Relaxed structures: Sn2S3Se

In Sn2S3Se, a fraction x of the Se atoms was replaced by Te. Every composition used one cell of 12 atoms with 2 of these sites, and the atoms and the lattice relaxed.

Sn4S6TeSe (Pm), relaxed in PBE+D3(BJ) (VASP):
{"group": "Pm", "cell": {"a": 6.496, "b": 3.703, "c": 12.1, "beta": 90.26}, "sites": [["S", "1a", 0.0012, 0, 0.0059], ["S", "1a", 0.0047, 0, 0.4929], ["S", "1a", 0.3363, 0, 0.7648], ["S", "1a", 0.668, 0, 0.2512], ["S", "1b", 0.4931, 0.5, 0.0105], ["S", "1b", 0.5029, 0.5, 0.4936], ["Se", "1b", 0.1669, 0.5, 0.237], ["Sn", "1a", 0.3378, 0, 0.3712], ["Sn", "1a", 0.6578, 0, 0.8913], ["Sn", "1b", 0.1676, 0.5, 0.8825], ["Sn", "1b", 0.8338, 0.5, 0.3711], ["Te", "1b", 0.8299, 0.5, 0.7278]]}

Sn2S3Te (Pmc21), relaxed in PBE+D3(BJ) (VASP):
{"group": "Pmc2_1", "cell": {"a": 3.741, "b": 6.54, "c": 12.282}, "sites": [["S", "2a", 0, 0.0015, 0.9985], ["S", "2a", 0, 0.3392, 0.762], ["S", "2b", 0.5, 0.4979, 0.002], ["Sn", "2a", 0, 0.3383, 0.3837], ["Sn", "2b", 0.5, 0.1713, 0.8773], ["Te", "2b", 0.5, 0.1662, 0.2265]]}
